Computed properties of Sn3Ge2Se10 (C2/m)

The starting structure is that of SnSe2 (P-3m1), with 2/5 of the Sn replaced by Ge in one ordered arrangement.

The geometry is from r2SCAN+D3(BJ) (our DFT code, 500 eV cutoff) under symmetry constraints. Single-point runs followed with the hybrid HSE06+D3(BJ) (our DFT code) and the hybrid HSE12 (our DFT code). Values from rVV10 (our DFT code) follow a separate relaxation.

Computing times, on virtual CPUs of a shared AMD EPYC server
Method | k-points | One run
r2SCAN+D3(BJ) (our DFT code) | 9×9×2 | 1.8 min on 2 CPUs
r2SCAN+D3(BJ) (VASP) | 9×9×2 | not given
rVV10 (our DFT code) | 9×9×2 | 2.4 min on 2 CPUs
r2SCAN (our DFT code) | 9×9×2 | 1.8 min on 2 CPUs
HSE12 (our DFT code) | 4×4×1 | 85 s on 2 CPUs
HSE06+D3(BJ) (our DFT code) | 4×4×1 | 94 s on 2 CPUs
One run is the wall time to compute the 15-atom cell from scratch, at fixed geometry with those k-points, plus any analysis of its bands, orbitals and charges, which differs between methods. Semilocal runs correct the energies, forces and stresses of HSE12 (our DFT code) and HSE06+D3(BJ) (our DFT code) for a coarse k-mesh, and a single run's time leaves them out.

HSE12 is a refit of the screened hybrid HSE06, with more exact exchange. The HSE06+D3(BJ) k-mesh is coarse, which can put its gap about 0.05 eV off. The density of states is a broadened average over interpolated bands, and can be 20% or more from the value at the Fermi level itself.

data_Sn3Ge2Se10
_symmetry_space_group_name_H-M 'C2/m'
_symmetry_Int_Tables_number 12
_cell_length_a 13.954
_cell_length_b 3.737
_cell_length_c 14.354
_cell_angle_alpha 90
_cell_angle_beta 91.93
_cell_angle_gamma 90
loop_
_atom_site_label
_atom_site_fract_x
_atom_site_fract_y
_atom_site_fract_z
Ge1 0.2042 0 0.5965
Se1 0.2281 0 0.2941
Se2 0.5667 0 0.1211
Se3 0.8283 0 0.084
Se4 0.041 0 0.6735
Se5 0.361 0 0.5139
Sn1 0.3947 0 0.2047
Sn2 0 0 0

Property | Method and value
Band gap (eV) | r2SCAN+D3(BJ) gives 0.44, HSE06+D3(BJ) gives 0.80, rVV10 gives 0.00, HSE12 gives 1.02
Formation energy (eV/atom) | r2SCAN+D3(BJ) gives −0.323, rVV10 gives −0.204
Volume per atom (Å³) | r2SCAN+D3(BJ) gives 24.94, rVV10 gives 25.57
Bulk modulus (GPa) | rVV10 gives 36
Density of states within 0.4 eV of E_F (states/eV per atom) | rVV10 gives 0.36
Shear modulus (GPa) | rVV10 gives 15
Highest phonon at Γ (cm⁻¹) | rVV10 gives 234

In r2SCAN+D3(BJ) the gap is indirect; the valence edge is mainly Se p; the conduction edge is mainly Se p and Ge s.

At 0 K, rVV10 finds no imaginary vibration at the zone centre.